Relaxed structures: Zr3AlN

The amount of Pb in Zr3AlN was varied, by putting it in place of one Zr atom (14-fold site) in cells of 30, 20 and 10 atoms. In each cell the atoms and the lattice relaxed.

Zr3AlN (Cmcm), relaxed in SG4 (VASP):
{"group": "Cmcm", "cell": {"a": 3.334, "b": 11.472, "c": 8.943}, "sites": [["Al", "4c", 0, 0.2528, 0.25], ["N", "4a", 0, 0, 0], ["Zr", "4c", 0, 0.0439, 0.75], ["Zr", "8f", 0, 0.3737, 0.5418]]}

Zr3AlN (Cmcm), relaxed in LDA (VASP):
{"group": "Cmcm", "cell": {"a": 3.311, "b": 11.409, "c": 8.878}, "sites": [["Al", "4c", 0, 0.2536, 0.25], ["N", "4a", 0, 0, 0], ["Zr", "4c", 0, 0.0441, 0.75], ["Zr", "8f", 0, 0.3736, 0.5424]]}

Pb substituting for Zr (14-fold site) in Zr3AlN (Cmcm), 5.56% Pb, relaxed in r2SCAN (our DFT code):
{"group": "Amm2", "cell": {"a": 9.12, "b": 9.989, "c": 11.612}, "sites": [["Al", "2a", 0, 0, 0.0717], ["Al", "2b", 0.5, 0, 0.591], ["Al", "4d", 0, 0.1603, 0.5866], ["Al", "4e", 0.5, 0.173, 0.084], ["N", "4c", 0.2717, 0, 0.3293], ["N", "8f", 0.2501, 0.1702, 0.8351], ["Pb", "2a", 0, 0, 0.3727], ["Zr", "2b", 0.5, 0, 0.2785], ["Zr", "4c", 0.209, 0, 0.7136], ["Zr", "4c", 0.2918, 0, 0.9618], ["Zr", "4d", 0, 0.1751, 0.8795], ["Zr", "4e", 0.5, 0.1674, 0.7915], ["Zr", "8f", 0.2092, 0.1659, 0.2037], ["Zr", "8f", 0.2951, 0.1634, 0.4597]]}

Pb substituting for Zr (14-fold site) in Zr3AlN (Cmcm), 5.56% Pb, relaxed in PBEsol (our DFT code):
{"group": "Amm2", "cell": {"a": 9.079, "b": 9.897, "c": 11.506}, "sites": [["Al", "2a", 0, 0, 0.0728], ["Al", "2b", 0.5, 0, 0.5899], ["Al", "4d", 0, 0.163, 0.5881], ["Al", "4e", 0.5, 0.1729, 0.0834], ["N", "4c", 0.2712, 0, 0.3293], ["N", "8f", 0.2504, 0.1697, 0.8349], ["Pb", "2a", 0, 0, 0.3734], ["Zr", "2b", 0.5, 0, 0.2799], ["Zr", "4c", 0.2101, 0, 0.7128], ["Zr", "4c", 0.2907, 0, 0.9611], ["Zr", "4d", 0, 0.1742, 0.8769], ["Zr", "4e", 0.5, 0.1676, 0.7929], ["Zr", "8f", 0.2108, 0.1657, 0.2044], ["Zr", "8f", 0.2931, 0.1637, 0.4595]]}

Pb substituting for Zr (14-fold site) in Zr3AlN (Cmcm), 5.56% Pb, relaxed in SG4 (VASP):
{"group": "Amm2", "cell": {"a": 9.08, "b": 9.897, "c": 11.514}, "sites": [["Al", "2a", 0, 0, 0.073], ["Al", "2b", 0.5, 0, 0.5897], ["Al", "4d", 0, 0.1626, 0.588], ["Al", "4e", 0.5, 0.1729, 0.0834], ["N", "4c", 0.2709, 0, 0.3292], ["N", "8f", 0.2503, 0.1697, 0.8349], ["Pb", "2a", 0, 0, 0.3732], ["Zr", "2b", 0.5, 0, 0.2801], ["Zr", "4c", 0.2102, 0, 0.7129], ["Zr", "4c", 0.2907, 0, 0.9611], ["Zr", "4d", 0, 0.1743, 0.877], ["Zr", "4e", 0.5, 0.1676, 0.793], ["Zr", "8f", 0.2108, 0.1657, 0.2045], ["Zr", "8f", 0.2929, 0.1636, 0.4594]]}

Pb substituting for Zr (14-fold site) in Zr3AlN (Cmcm), 5.56% Pb, relaxed in r2SCAN+rVV10 (our DFT code):
{"group": "Amm2", "cell": {"a": 9.099, "b": 9.969, "c": 11.58}, "sites": [["Al", "2a", 0, 0, 0.0717], ["Al", "2b", 0.5, 0, 0.5909], ["Al", "4d", 0, 0.16, 0.5865], ["Al", "4e", 0.5, 0.173, 0.0839], ["N", "4c", 0.2714, 0, 0.3294], ["N", "8f", 0.2501, 0.1702, 0.8351], ["Pb", "2a", 0, 0, 0.3724], ["Zr", "2b", 0.5, 0, 0.2786], ["Zr", "4c", 0.209, 0, 0.7135], ["Zr", "4c", 0.2919, 0, 0.9619], ["Zr", "4d", 0, 0.1751, 0.8795], ["Zr", "4e", 0.5, 0.1675, 0.7915], ["Zr", "8f", 0.2089, 0.1659, 0.2036], ["Zr", "8f", 0.2948, 0.1633, 0.4599]]}

Pb substituting for Zr (14-fold site) in Zr3AlN (Cmcm), 5.56% Pb, relaxed in HSE06 (our DFT code):
{"group": "Amm2", "cell": {"a": 9.098, "b": 9.946, "c": 11.575}, "sites": [["Al", "2a", 0, 0, 0.072], ["Al", "2b", 0.5, 0, 0.5905], ["Al", "4d", 0, 0.1609, 0.5874], ["Al", "4e", 0.5, 0.1725, 0.0836], ["N", "4c", 0.271, 0, 0.3292], ["N", "8f", 0.2502, 0.1698, 0.8351], ["Pb", "2a", 0, 0, 0.3723], ["Zr", "2b", 0.5, 0, 0.2793], ["Zr", "4c", 0.2092, 0, 0.7141], ["Zr", "4c", 0.2911, 0, 0.9611], ["Zr", "4d", 0, 0.1753, 0.879], ["Zr", "4e", 0.5, 0.1674, 0.7915], ["Zr", "8f", 0.2102, 0.1658, 0.2047], ["Zr", "8f", 0.2944, 0.1635, 0.4589]]}

Pb substituting for Zr (14-fold site) in Zr3AlN (Cmcm), 8.33% Pb, relaxed in r2SCAN (our DFT code):
20
Lattice="-1.6407 5.8259 0 6.5831 0.0058 0 -3.2916 -0.0029 -9.2195" pbc="T T T"
N 0.005 0.019 -9.195
Zr -3.297 4.38 -8.888
Zr 0.009 4.322 -8.836
Pb 3.3 0.436 -6.915
Zr -0.002 0.564 -6.915
Al -1.724 2.939 -6.915
Al 1.748 2.861 -6.915
Zr 0.009 4.322 -4.993
Zr 3.286 4.385 -4.941
N 0.005 0.019 -4.635
N 1.646 5.803 -4.363
Zr -1.653 1.506 -4.194
Zr 1.652 1.475 -4.198
Zr -1.645 5.282 -2.371
Al 0 2.949 -2.32
Al 3.292 2.952 -2.29
Zr 1.647 5.285 -2.239
Zr 1.639 1.509 -0.416
Zr 4.944 1.477 -0.412
N -1.646 5.8 -0.247

Pb substituting for Zr (14-fold site) in Zr3AlN (Cmcm), 8.33% Pb, relaxed in PBEsol (our DFT code):
20
Lattice="-1.627 5.7725 0 6.5284 0.0058 0 -3.2642 -0.0029 -9.1772" pbc="T T T"
N 0.004 0.019 -9.15
Zr -3.271 4.338 -8.857
Zr 0.013 4.294 -8.819
Pb 3.271 0.434 -6.883
Zr -0.002 0.525 -6.883
Al -1.682 2.931 -6.883
Al 1.704 2.852 -6.883
Zr 0.013 4.294 -4.946
Zr 3.258 4.344 -4.909
N 0.004 0.019 -4.616
N 1.633 5.747 -4.342
Zr -1.639 1.482 -4.194
Zr 1.638 1.458 -4.199
Zr -1.63 5.249 -2.372
Al 0 2.91 -2.308
Al 3.265 2.913 -2.281
Zr 1.634 5.252 -2.217
Zr 1.625 1.485 -0.395
Zr 4.902 1.461 -0.39
N -1.632 5.744 -0.247

Pb substituting for Zr (14-fold site) in Zr3AlN (Cmcm), 8.33% Pb, relaxed in SG4 (VASP):
20
Lattice="-1.6274 5.775 0 6.5298 0.0058 0 -3.2649 -0.0029 -9.1771" pbc="T T T"
N 0.004 0.019 -9.15
Zr -3.271 4.341 -8.858
Zr 0.013 4.296 -8.819
Pb 3.272 0.432 -6.883
Zr -0.002 0.526 -6.883
Al -1.687 2.932 -6.883
Al 1.709 2.853 -6.883
Zr 0.013 4.296 -4.947
Zr 3.258 4.347 -4.908
N 0.004 0.019 -4.615
N 1.633 5.75 -4.346
Zr -1.64 1.482 -4.196
Zr 1.639 1.458 -4.201
Zr -1.631 5.253 -2.37
Al 0 2.91 -2.308
Al 3.265 2.913 -2.281
Zr 1.634 5.255 -2.219
Zr 1.625 1.485 -0.392
Zr 4.904 1.461 -0.388
N -1.632 5.747 -0.242

Pb substituting for Zr (14-fold site) in Zr3AlN (Cmcm), 8.33% Pb, relaxed in r2SCAN+rVV10 (our DFT code):
20
Lattice="-1.6375 5.8128 0 6.5702 0.0059 0 -3.2851 -0.0029 -9.195" pbc="T T T"
N 0.006 0.019 -9.169
Zr -3.291 4.368 -8.861
Zr 0.009 4.311 -8.809
Pb 3.293 0.434 -6.896
Zr -0.002 0.562 -6.896
Al -1.72 2.929 -6.896
Al 1.744 2.852 -6.896
Zr 0.009 4.311 -4.984
Zr 3.28 4.374 -4.931
N 0.006 0.019 -4.623
N 1.642 5.791 -4.354
Zr -1.65 1.504 -4.183
Zr 1.649 1.474 -4.187
Zr -1.641 5.271 -2.366
Al 0 2.943 -2.314
Al 3.285 2.945 -2.283
Zr 1.644 5.274 -2.231
Zr 1.635 1.507 -0.414
Zr 4.934 1.477 -0.411
N -1.643 5.788 -0.243

Pb substituting for Zr (14-fold site) in Zr3AlN (Cmcm), 8.33% Pb, relaxed in HSE06 (our DFT code):
20
Lattice="-1.6322 5.8105 0 6.5499 0.0061 0 -3.2749 -0.0031 -9.2079" pbc="T T T"
N 0.005 0.018 -9.189
Zr -3.278 4.379 -8.892
Zr 0.008 4.322 -8.848
Pb 3.282 0.421 -6.906
Zr -0.002 0.554 -6.906
Al -1.711 2.943 -6.906
Al 1.737 2.86 -6.906
Zr 0.008 4.322 -4.964
Zr 3.271 4.385 -4.92
N 0.005 0.018 -4.623
N 1.638 5.79 -4.367
Zr -1.643 1.491 -4.206
Zr 1.643 1.463 -4.214
Zr -1.636 5.276 -2.363
Al 0.001 2.932 -2.315
Al 3.275 2.935 -2.289
Zr 1.639 5.279 -2.241
Zr 1.632 1.494 -0.398
Zr 4.918 1.466 -0.39
N -1.637 5.787 -0.237

Pb substituting for Zr (14-fold site) in Zr3AlN (Cmcm), 16.7% Pb, relaxed in r2SCAN (our DFT code):
10
Lattice="-3.3054 0 0 1.6527 5.799 0 0 0 -9.6072" pbc="T T T"
Zr 0 4.301 -9.353
Pb 0 0.554 -7.205
Al -1.653 3.071 -7.205
Zr 0 4.301 -5.058
N -1.653 5.767 -4.599
Zr -1.653 1.45 -4.275
Al 0 2.906 -2.402
Zr -1.653 5.228 -2.402
Zr -1.653 1.45 -0.528
N -1.653 5.767 -0.205

Pb substituting for Zr (14-fold site) in Zr3AlN (Cmcm), 16.7% Pb, relaxed in PBEsol (our DFT code):
10
Lattice="-3.2781 0 0 1.6391 5.7515 0 0 0 -9.5379" pbc="T T T"
Zr 0 4.272 -9.287
Pb 0 0.53 -7.153
Al -1.639 3.05 -7.153
Zr 0 4.272 -5.02
N -1.639 5.716 -4.569
Zr -1.639 1.437 -4.262
Al 0 2.877 -2.384
Zr -1.639 5.201 -2.384
Zr -1.639 1.437 -0.507
N -1.639 5.716 -0.2

Pb substituting for Zr (14-fold site) in Zr3AlN (Cmcm), 16.7% Pb, relaxed in SG4 (VASP):
10
Lattice="-3.279 0 0 1.6395 5.7557 0 0 0 -9.5235" pbc="T T T"
Zr 0 4.278 -9.268
Pb 0 0.529 -7.143
Al -1.639 3.045 -7.143
Zr 0 4.278 -5.017
N -1.639 5.721 -4.565
Zr -1.639 1.438 -4.262
Al 0 2.878 -2.381
Zr -1.639 5.207 -2.381
Zr -1.639 1.438 -0.499
N -1.639 5.721 -0.197

Pb substituting for Zr (14-fold site) in Zr3AlN (Cmcm), 16.7% Pb, relaxed in LDA (VASP):
10
Lattice="-3.2601 0 0 1.6301 5.7216 0 0 0 -9.4717" pbc="T T T"
Zr 0 4.251 -9.217
Pb 0 0.518 -7.104
Al -1.63 3.032 -7.104
Zr 0 4.251 -4.991
N -1.63 5.689 -4.538
Zr -1.63 1.431 -4.229
Al 0 2.866 -2.368
Zr -1.63 5.173 -2.368
Zr -1.63 1.431 -0.507
N -1.63 5.689 -0.198

Pb substituting for Zr (14-fold site) in Zr3AlN (Cmcm), 16.7% Pb, relaxed in r2SCAN+rVV10 (our DFT code):
10
Lattice="-3.2987 0 0 1.6493 5.7847 0 0 0 -9.5698" pbc="T T T"
Zr 0 4.291 -9.31
Pb 0 0.544 -7.177
Al -1.649 3.051 -7.177
Zr 0 4.291 -5.044
N -1.649 5.755 -4.585
Zr -1.649 1.452 -4.266
Al 0 2.901 -2.392
Zr -1.649 5.218 -2.392
Zr -1.649 1.452 -0.519
N -1.649 5.755 -0.2

Pb substituting for Zr (14-fold site) in Zr3AlN (Cmcm), 16.7% Pb, relaxed in HSE06 (our DFT code):
10
Lattice="-3.2928 0 0 1.6464 5.7904 0 0 0 -9.579" pbc="T T T"
Zr 0 4.305 -9.336
Pb 0 0.543 -7.184
Al -1.646 3.086 -7.184
Zr 0 4.305 -5.032
N -1.646 5.76 -4.59
Zr -1.646 1.434 -4.268
Al 0 2.897 -2.395
Zr -1.646 5.218 -2.395
Zr -1.646 1.434 -0.522
N -1.646 5.76 -0.199
